Orthorhombic VMoSi2 from first principles

VMoSi2 was modelled from ZrTiSi2 (Pmm2; itself made from TiSi by substitution) by replacing Zr by V, then replacing Ti by Mo.

LDA: plane-wave DFT (VASP), gave the structure
PET-MAD-S 1.6: machine-learned potential, relaxed for itself
SCAN: meta-GGA DFT (VASP), relaxed for itself

Computing times, on virtual CPUs of a shared server
Method | k-points | One run
LDA (VASP) | 12×11×10 | 2.2 min on 1 CPU
SCAN (VASP) | 12×11×10 | 2.4 min on 4 CPUs
PET-MAD-S 1.6 | n/a | under 1 s on 1 CPU
One run is the wall time to compute the 4-atom cell from scratch, at fixed geometry with those k-points, plus any analysis of its bands, orbitals and charges, which differs between methods.

A machine-learned potential finds that this structure, once disturbed, distorts and gains at least 79 meV per atom. The density of states is a broadened average over interpolated bands, and can be 20% or more from the value at the Fermi level itself. The Fermi velocity is from interpolated bands, which at times puts it 10 to 20% too low.

{"space_group": "Pmmm (No. 47)", "abc_angstrom": [3.18, 3.821, 4.332], "angles": [90, 90, 90], "sites": [["Si", "1g", 0, 0.5, 0.5], ["Si", "1f", 0.5, 0.5, 0], ["Mo", "1d", 0.5, 0, 0.5], ["V", "1a", 0, 0, 0]]}

At 0 K, local-orbital PBE in the program CP2K finds it unstable, with imaginary vibration at the zone centre (down to 130i cm⁻¹).

Property | LDA | PET-MAD-S 1.6 | SCAN
Formation energy (eV/atom) | −0.249 | −0.157 | −0.175
Volume per atom (Å³) | 13.16 | 13.38 | 13.45
Bulk modulus (GPa) | n/a | 179 | n/a
Density of states at E_F (states/eV per atom) | 0.69 | n/a | 0.64
Shear modulus (GPa) | n/a | 78 | n/a
Debye temperature from elasticity (K) | n/a | 494 | n/a
Highest phonon at Γ (cm⁻¹) | n/a | 412 | n/a
Mean Fermi velocity (10⁵ m/s) | 4.9 | n/a | 5.1

It has no band gap in LDA, and the states at the Fermi level are mainly V d and Mo d.